Relaxed structures: Nb2VCN2

In Nb2VCN2, a fraction x of the V atoms was replaced by Cr. Every composition used one cell of 12 atoms with 2 of these sites, and the atoms and the lattice relaxed.

Nb2VCN2 (Amm2), relaxed in r2SCAN (our DFT code):
{"group": "Amm2", "cell": {"a": 2.796, "b": 2.93, "c": 15.137}, "sites": [["C", "2a", 0, 0, 0.7787], ["N", "2a", 0, 0, 0.1048], ["N", "2a", 0, 0, 0.4506], ["Nb", "2b", 0.5, 0, 0.2183], ["Nb", "2b", 0.5, 0, 0.8927], ["V", "2b", 0.5, 0, 0.555]]}

Nb2VCN2 (Amm2), relaxed in PBEsol (our DFT code):
{"group": "Amm2", "cell": {"a": 2.782, "b": 2.908, "c": 15.032}, "sites": [["C", "2a", 0, 0, 0.7788], ["N", "2a", 0, 0, 0.1046], ["N", "2a", 0, 0, 0.4509], ["Nb", "2b", 0.5, 0, 0.2183], ["Nb", "2b", 0.5, 0, 0.8927], ["V", "2b", 0.5, 0, 0.5549]]}

Nb2VCN2 (Amm2), relaxed in optB86b-vdW (VASP):
{"group": "Amm2", "cell": {"a": 2.812, "b": 2.937, "c": 15.175}, "sites": [["C", "2a", 0, 0, 0.7788], ["N", "2a", 0, 0, 0.1041], ["N", "2a", 0, 0, 0.4514], ["Nb", "2b", 0.5, 0, 0.2182], ["Nb", "2b", 0.5, 0, 0.8927], ["V", "2b", 0.5, 0, 0.5549]]}

Nb2VCN2 (Amm2), relaxed in optPBE-vdW (VASP):
{"group": "Amm2", "cell": {"a": 2.816, "b": 2.947, "c": 15.214}, "sites": [["C", "2a", 0, 0, 0.7787], ["N", "2a", 0, 0, 0.1051], ["N", "2a", 0, 0, 0.4503], ["Nb", "2b", 0.5, 0, 0.2185], ["Nb", "2b", 0.5, 0, 0.8925], ["V", "2b", 0.5, 0, 0.555]]}

Nb2VCN2 (Amm2), relaxed in HSE06 (our DFT code):
{"group": "Amm2", "cell": {"a": 2.778, "b": 2.914, "c": 15.02}, "sites": [["C", "2a", 0, 0, 0.7786], ["N", "2a", 0, 0, 0.1046], ["N", "2a", 0, 0, 0.4506], ["Nb", "2b", 0.5, 0, 0.2179], ["Nb", "2b", 0.5, 0, 0.8929], ["V", "2b", 0.5, 0, 0.5553]]}

Nb2VCN2 (Amm2), relaxed in HISS (our DFT code):
{"group": "Amm2", "cell": {"a": 2.768, "b": 2.912, "c": 14.952}, "sites": [["C", "2a", 0, 0, 0.7785], ["N", "2a", 0, 0, 0.1045], ["N", "2a", 0, 0, 0.4501], ["Nb", "2b", 0.5, 0, 0.2174], ["Nb", "2b", 0.5, 0, 0.8931], ["V", "2b", 0.5, 0, 0.5561]]}

Nb2VCN2 (Amm2), relaxed in AM05 (SIESTA):
{"group": "Amm2", "cell": {"a": 2.785, "b": 2.907, "c": 15.039}, "sites": [["C", "2a", 0, 0, 0.7788], ["N", "2a", 0, 0, 0.1046], ["N", "2a", 0, 0, 0.4508], ["Nb", "2b", 0.5, 0, 0.2185], ["Nb", "2b", 0.5, 0, 0.8925], ["V", "2b", 0.5, 0, 0.5548]]}

Nb4VCrC2N4 (Cm), relaxed in PBEsol (our DFT code):
{"group": "Cm", "cell": {"a": 5.8, "b": 5.558, "c": 7.615, "beta": 100.99}, "sites": [["C", "4b", 0.1393, 0.2503, 0.5573], ["Cr", "2a", 0.0268, 0, 0.1073], ["N", "4b", 0.3023, 0.25, 0.209], ["N", "4b", 0.4758, 0.2506, 0.9031], ["Nb", "2a", 0.1951, 0, 0.7861], ["Nb", "2a", 0.1979, 0.5, 0.7862], ["Nb", "2a", 0.3586, 0.5, 0.4356], ["Nb", "2a", 0.359, 0, 0.4353], ["V", "2a", 0.0277, 0.5, 0.1108]]}

Nb4VCrC2N4 (Cm), relaxed in optB86b-vdW (VASP):
{"group": "Cm", "cell": {"a": 5.859, "b": 5.619, "c": 7.685, "beta": 100.99}, "sites": [["C", "4b", 0.1393, 0.2503, 0.5573], ["Cr", "2a", 0.0269, 0, 0.1074], ["N", "4b", 0.3022, 0.25, 0.2083], ["N", "4b", 0.476, 0.2502, 0.9039], ["Nb", "2a", 0.1949, 0, 0.786], ["Nb", "2a", 0.198, 0.5, 0.7861], ["Nb", "2a", 0.3586, 0.5, 0.4356], ["Nb", "2a", 0.3591, 0, 0.4352], ["V", "2a", 0.0277, 0.5, 0.1109]]}

Nb4VCrC2N4 (Cm), relaxed in optPBE-vdW (VASP):
{"group": "Cm", "cell": {"a": 5.878, "b": 5.627, "c": 7.706, "beta": 100.99}, "sites": [["C", "4b", 0.1393, 0.2503, 0.5571], ["Cr", "2a", 0.027, 0, 0.1077], ["N", "4b", 0.3026, 0.25, 0.2101], ["N", "4b", 0.4754, 0.2504, 0.9018], ["Nb", "2a", 0.1948, 0, 0.7856], ["Nb", "2a", 0.1979, 0.5, 0.7856], ["Nb", "2a", 0.3586, 0.5, 0.4361], ["Nb", "2a", 0.3593, 0, 0.4357], ["V", "2a", 0.0278, 0.5, 0.1114]]}

Nb4VCrC2N4 (Cm), relaxed in HSE06 (our DFT code):
{"group": "Cm", "cell": {"a": 5.805, "b": 5.555, "c": 7.61, "beta": 100.97}, "sites": [["C", "4b", 0.1391, 0.2507, 0.5566], ["Cr", "2a", 0.0271, 0, 0.1085], ["N", "4b", 0.3026, 0.25, 0.2101], ["N", "4b", 0.4754, 0.25, 0.9018], ["Nb", "2a", 0.1945, 0, 0.7862], ["Nb", "2a", 0.1985, 0.5, 0.7861], ["Nb", "2a", 0.3585, 0.5, 0.4348], ["Nb", "2a", 0.3588, 0, 0.4343], ["V", "2a", 0.0282, 0.5, 0.1132]]}

Nb4VCrC2N4 (Cm), relaxed in HISS (our DFT code):
{"group": "Cm", "cell": {"a": 5.803, "b": 5.536, "c": 7.576, "beta": 101.0}, "sites": [["C", "4b", 0.1393, 0.2507, 0.5564], ["Cr", "2a", 0.0277, 0, 0.1099], ["N", "4b", 0.3024, 0.2493, 0.2103], ["N", "4b", 0.4751, 0.2491, 0.9003], ["Nb", "2a", 0.195, 0, 0.7869], ["Nb", "2a", 0.1992, 0.5, 0.7862], ["Nb", "2a", 0.3587, 0.5, 0.4343], ["Nb", "2a", 0.3589, 0, 0.4338], ["V", "2a", 0.0268, 0.5, 0.1148]]}

Nb4VCrC2N4 (Cm), relaxed in AM05 (SIESTA):
{"group": "Cm", "cell": {"a": 5.796, "b": 5.561, "c": 7.615, "beta": 100.98}, "sites": [["C", "4b", 0.1394, 0.2503, 0.5574], ["Cr", "2a", 0.0268, 0, 0.1071], ["N", "4b", 0.3023, 0.2501, 0.2088], ["N", "4b", 0.4758, 0.2507, 0.9032], ["Nb", "2a", 0.195, 0, 0.7858], ["Nb", "2a", 0.1978, 0.5, 0.7859], ["Nb", "2a", 0.3588, 0.5, 0.436], ["Nb", "2a", 0.3591, 0, 0.4357], ["V", "2a", 0.0277, 0.5, 0.1106]]}

Nb2CrCN2 (Pm), relaxed in r2SCAN (our DFT code):
{"group": "Pm", "cell": {"a": 2.915, "b": 2.791, "c": 7.626, "beta": 101.01}, "sites": [["C", "1a", 0.7786, 0, 0.5571], ["Cr", "1b", 0.5543, 0.5, 0.1083], ["N", "1a", 0.1043, 0, 0.209], ["N", "1a", 0.4517, 0, 0.9035], ["Nb", "1b", 0.2175, 0.5, 0.4349], ["Nb", "1b", 0.8936, 0.5, 0.7872]]}

Nb2CrCN2 (Pm), relaxed in PBEsol (our DFT code):
{"group": "Pm", "cell": {"a": 2.89, "b": 2.775, "c": 7.585, "beta": 100.97}, "sites": [["C", "1a", 0.7788, 0, 0.5576], ["Cr", "1b", 0.554, 0.5, 0.1079], ["N", "1a", 0.104, 0, 0.2084], ["N", "1a", 0.4521, 0, 0.9043], ["Nb", "1b", 0.2172, 0.5, 0.4344], ["Nb", "1b", 0.8938, 0.5, 0.7874]]}

Nb2CrCN2 (Pm), relaxed in optPBE-vdW (VASP):
{"group": "Pm", "cell": {"a": 2.931, "b": 2.81, "c": 7.668, "beta": 101.02}, "sites": [["C", "1a", 0.7787, 0, 0.5573], ["Cr", "1b", 0.5546, 0.5, 0.1084], ["N", "1a", 0.1042, 0, 0.2096], ["N", "1a", 0.4514, 0, 0.9027], ["Nb", "1b", 0.2175, 0.5, 0.4351], ["Nb", "1b", 0.8936, 0.5, 0.787]]}

Nb2CrCN2 (started in Pm), relaxed in HISS (our DFT code):
{"group": "Amm2", "cell": {"a": 2.769, "b": 2.903, "c": 14.747}, "sites": [["C", "2a", 0, 0, 0.7782], ["Cr", "2b", 0.5, 0, 0.5559], ["N", "2a", 0, 0, 0.1041], ["N", "2a", 0, 0, 0.4499], ["Nb", "2b", 0.5, 0, 0.2179], ["Nb", "2b", 0.5, 0, 0.8939]]}

Nb2CrCN2 (Pm), relaxed in AM05 (SIESTA):
{"group": "Pm", "cell": {"a": 2.888, "b": 2.775, "c": 7.579, "beta": 100.97}, "sites": [["C", "1a", 0.7789, 0, 0.5576], ["Cr", "1b", 0.5533, 0.5, 0.1078], ["N", "1a", 0.1048, 0, 0.208], ["N", "1a", 0.452, 0, 0.9046], ["Nb", "1b", 0.2176, 0.5, 0.4346], ["Nb", "1b", 0.8934, 0.5, 0.7873]]}
